Relaxed structures: W3MoSi8

A uniaxial stress strained W3MoSi8 along [010]. Positive strain is tensile. Indices refer to the conventional cell of the ordered crystal (C2/m). On the tetragonal axes of the simpler crystal in which Mo and W aren't told apart, [010] is of the type <100>. The atoms and the rest of the lattice relaxed, so that the only stress is the imposed one.

W3MoSi8 (C2/m), -1.5% uniaxial strain along [010], relaxed in PBEsol (VASP):
{"group": "C2/m", "cell": {"a": 12.429, "b": 3.152, "c": 8.469, "beta": 106.77}, "sites": [["Mo", "2d", 0, 0.5, 0.5], ["Si", "4i", 0.0832, 0, 0.7484], ["Si", "4i", 0.0838, 0.5, 0.2494], ["Si", "4i", 0.1662, 0, 0.5009], ["Si", "4i", 0.1663, 0.5, 0.0007], ["W", "2a", 0, 0, 0], ["W", "4i", 0.25, 0.5, 0.75]]}

W3MoSi8 (C2/m), -0.75% uniaxial strain along [010], relaxed in PBEsol (VASP):
{"group": "C2/m", "cell": {"a": 12.408, "b": 3.176, "c": 8.459, "beta": 106.81}, "sites": [["Mo", "2d", 0, 0.5, 0.5], ["Si", "4i", 0.0833, 0, 0.7483], ["Si", "4i", 0.0838, 0.5, 0.2493], ["Si", "4i", 0.1662, 0, 0.501], ["Si", "4i", 0.1663, 0.5, 0.0007], ["W", "2a", 0, 0, 0], ["W", "4i", 0.25, 0.5, 0.75]]}

W3MoSi8 (C2/m), +0.75% uniaxial strain along [010], relaxed in PBEsol (VASP):
{"group": "C2/m", "cell": {"a": 12.37, "b": 3.224, "c": 8.44, "beta": 106.88}, "sites": [["Mo", "2d", 0, 0.5, 0.5], ["Si", "4i", 0.0834, 0, 0.7483], ["Si", "4i", 0.0838, 0.5, 0.2492], ["Si", "4i", 0.1662, 0, 0.5011], ["Si", "4i", 0.1662, 0.5, 0.0008], ["W", "2a", 0, 0, 0], ["W", "4i", 0.25, 0.5, 0.75]]}

W3MoSi8 (C2/m), +1.5% uniaxial strain along [010], relaxed in PBEsol (VASP):
{"group": "C2/m", "cell": {"a": 12.351, "b": 3.248, "c": 8.43, "beta": 106.91}, "sites": [["Mo", "2d", 0, 0.5, 0.5], ["Si", "4i", 0.0834, 0, 0.7483], ["Si", "4i", 0.0838, 0.5, 0.2492], ["Si", "4i", 0.1661, 0, 0.5012], ["Si", "4i", 0.1662, 0.5, 0.0009], ["W", "2a", 0, 0, 0], ["W", "4i", 0.25, 0, 0.25]]}

W3MoSi8 (C2/m), +1.5% uniaxial strain along [010], other dimensions held, relaxed in PBEsol (VASP):
{"group": "C2/m", "cell": {"a": 12.389, "b": 3.248, "c": 8.449, "beta": 106.84}, "sites": [["Mo", "2d", 0, 0.5, 0.5], ["Si", "4i", 0.0834, 0, 0.7482], ["Si", "4i", 0.0839, 0.5, 0.2491], ["Si", "4i", 0.1661, 0, 0.5013], ["Si", "4i", 0.1662, 0.5, 0.0009], ["W", "2a", 0, 0, 0], ["W", "4i", 0.25, 0, 0.25]]}
